Relaxed structures: Sc3PdAl3Si2

Films of Sc3PdAl3Si2 with (10-10) faces were cut to different thicknesses. Each has the bulk's composition, and bare surfaces. Indices refer to the conventional cell of the ordered crystal (P-62m). The in-plane lattice was held at the bulk's, and all atoms relaxed.

Sc3PdAl3Si2 (P-62m), relaxed in PBEsol:
{"group": "P-62m", "cell": {"a": 6.582, "c": 4.025}, "sites": [["Al", "3g", 0, 0.7561, 0.5], ["Pd", "1a", 0, 0, 0], ["Sc", "3f", 0, 0.421, 0], ["Si", "2d", "1/3", "2/3", 0.5]]}

Sc3PdAl3Si2 (P-62m), relaxed in r2SCAN+D3(BJ):
{"group": "P-62m", "cell": {"a": 6.568, "c": 4.04}, "sites": [["Al", "3g", 0, 0.7566, 0.5], ["Pd", "1a", 0, 0, 0], ["Sc", "3f", 0, 0.4215, 0], ["Si", "2d", "1/3", "2/3", 0.5]]}

The (10-10) surface of Sc3PdAl3Si2 (P-62m), 5.7 Å film, relaxed in r2SCAN:
9
Lattice="6.6069 0 0 0 4.0622 0 0 0 17.802" pbc="T T F"
Sc 4.773 0 6.606
Si 6.552 2.031 6.92
Al 2.454 2.031 7.496
Sc 0.517 0 8.901
Pd 3.322 0 8.901
Al 4.944 2.031 8.901
Al 2.454 2.031 10.306
Si 6.552 2.031 10.882
Sc 4.773 0 11.196

The (10-10) surface of Sc3PdAl3Si2 (P-62m), 5.7 Å film, relaxed in PBEsol:
9
Lattice="6.5818 0 0 0 4.0246 0 0 0 17.802" pbc="T T F"
Sc 4.748 0 6.616
Si 6.524 2.012 6.928
Al 2.447 2.012 7.486
Sc 0.519 0 8.901
Pd 3.308 0 8.901
Al 4.932 2.012 8.901
Al 2.447 2.012 10.316
Si 6.524 2.012 10.874
Sc 4.748 0 11.186

The (10-10) surface of Sc3PdAl3Si2 (P-62m), 5.7 Å film, relaxed in r2SCAN+D3(BJ):
9
Lattice="6.5684 0 0 0 4.0407 0 0 0 17.802" pbc="T T F"
Sc 4.738 0 6.599
Si 6.516 2.02 6.921
Al 2.442 2.02 7.491
Sc 0.512 0 8.901
Pd 3.304 0 8.901
Al 4.918 2.02 8.901
Al 2.442 2.02 10.311
Si 6.516 2.02 10.881
Sc 4.738 0 11.203

The (10-10) surface of Sc3PdAl3Si2 (P-62m), 11.4 Å film, relaxed in r2SCAN:
18
Lattice="6.6069 0 0 0 4.0622 0 0 0 23.5052" pbc="T T F"
Sc 4.733 0 6.607
Si 6.544 2.031 6.937
Al 2.498 2.031 7.423
Sc 0.527 0 8.838
Al 4.919 2.031 8.872
Pd 3.313 0 8.954
Al 2.493 2.031 10.251
Si 6.602 2.031 10.805
Sc 4.709 0 11.324
Sc 1.406 0 12.181
Si 3.299 2.031 12.7
Al 5.796 2.031 13.254
Pd 0.01 0 14.551
Al 1.615 2.031 14.633
Sc 3.831 0 14.667
Al 5.801 2.031 16.083
Si 3.241 2.031 16.568
Sc 1.43 0 16.898

The (10-10) surface of Sc3PdAl3Si2 (P-62m), 11.4 Å film, relaxed in PBEsol:
18
Lattice="6.5818 0 0 0 4.0246 0 0 0 23.5052" pbc="T T F"
Sc 4.721 0 6.633
Si 6.52 2.012 6.959
Al 2.488 2.012 7.429
Sc 0.525 0 8.858
Al 4.905 2.012 8.889
Pd 3.301 0 8.956
Al 2.478 2.012 10.262
Si 6.575 2.012 10.812
Sc 4.686 0 11.32
Sc 1.395 0 12.185
Si 3.285 2.012 12.693
Al 5.769 2.012 13.244
Pd 0.01 0 14.55
Sc 3.816 0 14.647
Al 1.615 2.012 14.617
Al 5.779 2.012 16.076
Si 3.229 2.012 16.547
Sc 1.43 0 16.872

The (10-10) surface of Sc3PdAl3Si2 (P-62m), 11.4 Å film, relaxed in r2SCAN+D3(BJ):
18
Lattice="6.5684 0 0 0 4.0407 0 0 0 23.5052" pbc="T T F"
Sc 4.698 0 6.613
Si 6.509 2.02 6.947
Al 2.482 2.02 7.432
Sc 0.521 0 8.849
Al 4.892 2.02 8.882
Pd 3.295 0 8.967
Al 2.48 2.02 10.26
Si 6.565 2.02 10.808
Sc 4.684 0 11.33
Sc 1.4 0 12.176
Si 3.28 2.02 12.697
Al 5.764 2.02 13.245
Pd 0.011 0 14.538
Al 1.608 2.02 14.624
Sc 3.805 0 14.656
Al 5.767 2.02 16.073
Si 3.225 2.02 16.558
Sc 1.414 0 16.892

The (10-10) surface of Sc3PdAl3Si2 (P-62m), 17.1 Å film, relaxed in r2SCAN:
27
Lattice="6.6069 0 0 0 4.0622 0 0 0 29.2085" pbc="T T F"
Sc 4.726 0 6.604
Si 6.533 2.031 6.932
Al 2.483 2.031 7.416
Sc 0.52 0 8.832
Pd 3.306 0 8.935
Al 4.911 2.031 8.871
Al 2.491 2.031 10.242
Si 6.604 2.031 10.795
Sc 4.695 0 11.298
Sc 1.411 0 12.182
Si 3.309 2.031 12.691
Al 5.821 2.031 13.209
Pd 0.017 0 14.604
Sc 3.839 0 14.604
Al 1.625 2.031 14.604
Al 5.821 2.031 15.999
Si 3.309 2.031 16.518
Sc 1.411 0 17.027
Sc 4.695 0 17.911
Si 6.604 2.031 18.413
Al 2.491 2.031 18.966
Pd 3.306 0 20.273
Al 4.911 2.031 20.337
Sc 0.52 0 20.376
Al 2.483 2.031 21.792
Si 6.533 2.031 22.276
Sc 4.726 0 22.605

The (10-10) surface of Sc3PdAl3Si2 (P-62m), 17.1 Å film, relaxed in PBEsol:
27
Lattice="6.5818 0 0 0 4.0246 0 0 0 29.2085" pbc="T T F"
Sc 4.713 0 6.641
Si 6.51 2.012 6.964
Al 2.476 2.012 7.432
Sc 0.521 0 8.861
Al 4.899 2.012 8.897
Pd 3.295 0 8.951
Al 2.478 2.012 10.263
Si 6.579 2.012 10.809
Sc 4.675 0 11.308
Sc 1.403 0 12.193
Si 3.294 2.012 12.697
Al 5.792 2.012 13.211
Pd 0.014 0 14.604
Sc 3.821 0 14.604
Al 1.62 2.012 14.604
Al 5.792 2.012 15.997
Si 3.294 2.012 16.512
Sc 1.403 0 17.016
Sc 4.675 0 17.9
Si 6.579 2.012 18.399
Al 2.478 2.012 18.946
Sc 0.521 0 20.348
Pd 3.295 0 20.257
Al 4.899 2.012 20.312
Al 2.476 2.012 21.776
Si 6.51 2.012 22.245
Sc 4.713 0 22.568

The (10-10) surface of Sc3PdAl3Si2 (P-62m), 17.1 Å film, relaxed in r2SCAN+D3(BJ):
27
Lattice="6.5684 0 0 0 4.0407 0 0 0 29.2085" pbc="T T F"
Sc 4.691 0 6.626
Si 6.498 2.02 6.959
Al 2.468 2.02 7.442
Sc 0.515 0 8.86
Al 4.885 2.02 8.896
Pd 3.287 0 8.964
Al 2.477 2.02 10.266
Si 6.567 2.02 10.814
Sc 4.67 0 11.319
Sc 1.405 0 12.192
Si 3.29 2.02 12.701
Al 5.786 2.02 13.215
Pd 0.017 0 14.604
Sc 3.813 0 14.604
Al 1.616 2.02 14.604
Al 5.786 2.02 15.993
Si 3.29 2.02 16.507
Sc 1.405 0 17.016
Sc 4.67 0 17.89
Si 6.567 2.02 18.395
Al 2.477 2.02 18.943
Pd 3.287 0 20.244
Sc 0.515 0 20.349
Al 4.885 2.02 20.312
Al 2.468 2.02 21.767
Si 6.498 2.02 22.25
Sc 4.691 0 22.583

The (10-10) surface of Sc3PdAl3Si2 (P-62m), 22.8 Å film, relaxed in r2SCAN:
36
Lattice="6.6069 0 0 0 4.0622 0 0 0 34.9118" pbc="T T F"
Sc 4.715 0 6.594
Si 6.525 2.031 6.923
Al 2.477 2.031 7.406
Sc 0.513 0 8.823
Pd 3.298 0 8.928
Al 4.903 2.031 8.863
Al 2.484 2.031 10.233
Si 6.598 2.031 10.786
Sc 4.691 0 11.292
Sc 1.407 0 12.171
Si 3.302 2.031 12.685
Al 5.808 2.031 13.206
Pd 0.02 0 14.581
Sc 3.839 0 14.596
Al 1.625 2.031 14.609
Al 5.826 2.031 15.987
Si 3.324 2.031 16.505
Sc 1.412 0 17.004
Sc 4.716 0 17.908
Si 0.021 2.031 18.407
Al 2.523 2.031 18.925
Sc 0.536 0 20.316
Pd 3.323 0 20.331
Al 4.928 2.031 20.302
Al 2.504 2.031 21.706
Si 6.606 2.031 22.227
Sc 4.71 0 22.741
Sc 1.387 0 23.62
Si 3.295 2.031 24.125
Al 5.787 2.031 24.678
Pd 6.601 0 25.984
Al 1.6 2.031 26.049
Sc 3.816 0 26.089
Al 5.78 2.031 27.506
Si 3.222 2.031 27.989
Sc 1.412 0 28.318

The (10-10) surface of Sc3PdAl3Si2 (P-62m), 22.8 Å film, relaxed in PBEsol:
36
Lattice="6.5818 0 0 0 4.0246 0 0 0 34.9118" pbc="T T F"
Sc 4.704 0 6.642
Si 6.504 2.012 6.966
Al 2.47 2.012 7.433
Sc 0.514 0 8.864
Al 4.892 2.012 8.9
Pd 3.288 0 8.955
Al 2.472 2.012 10.266
Si 6.574 2.012 10.812
Sc 4.67 0 11.313
Sc 1.398 0 12.194
Si 3.288 2.012 12.701
Al 5.781 2.012 13.218
Pd 0.016 0 14.597
Sc 3.821 0 14.606
Al 1.62 2.012 14.618
Al 5.799 2.012 15.997
Si 3.309 2.012 16.508
Sc 1.406 0 17.008
Sc 4.697 0 17.904
Si 0.018 2.012 18.404
Al 2.508 2.012 18.915
Sc 0.53 0 20.306
Pd 3.307 0 20.315
Al 4.911 2.012 20.294
Al 2.491 2.012 21.694
Si 6.578 2.012 22.211
Sc 4.689 0 22.717
Sc 1.379 0 23.599
Si 3.283 2.012 24.099
Al 5.763 2.012 24.646
Sc 3.805 0 26.048
Pd 6.579 0 25.957
Al 1.601 2.012 26.012
Al 5.761 2.012 27.479
Si 3.213 2.012 27.946
Sc 1.413 0 28.27

The (10-10) surface of Sc3PdAl3Si2 (P-62m), 22.8 Å film, relaxed in r2SCAN+D3(BJ):
36
Lattice="6.5684 0 0 0 4.0407 0 0 0 34.9118" pbc="T T F"
Sc 4.682 0 6.632
Si 6.49 2.02 6.966
Al 2.462 2.02 7.448
Sc 0.507 0 8.867
Al 4.877 2.02 8.905
Pd 3.28 0 8.973
Al 2.471 2.02 10.273
Si 6.561 2.02 10.821
Sc 4.666 0 11.329
Sc 1.4 0 12.197
Si 3.283 2.02 12.711
Al 5.774 2.02 13.228
Pd 0.019 0 14.597
Sc 3.813 0 14.613
Al 1.616 2.02 14.624
Al 5.791 2.02 15.996
Si 3.304 2.02 16.51
Sc 1.404 0 17.009
Sc 4.688 0 17.903
Si 0.02 2.02 18.401
Al 2.506 2.02 18.915
Sc 0.529 0 20.299
Pd 3.303 0 20.315
Al 4.9 2.02 20.288
Al 2.49 2.02 21.684
Si 6.567 2.02 22.2
Sc 4.685 0 22.714
Sc 1.381 0 23.583
Si 3.277 2.02 24.091
Al 5.755 2.02 24.638
Pd 6.564 0 25.939
Sc 3.792 0 26.045
Al 1.593 2.02 26.007
Al 5.746 2.02 27.464
Si 3.206 2.02 27.946
Sc 1.398 0 28.28
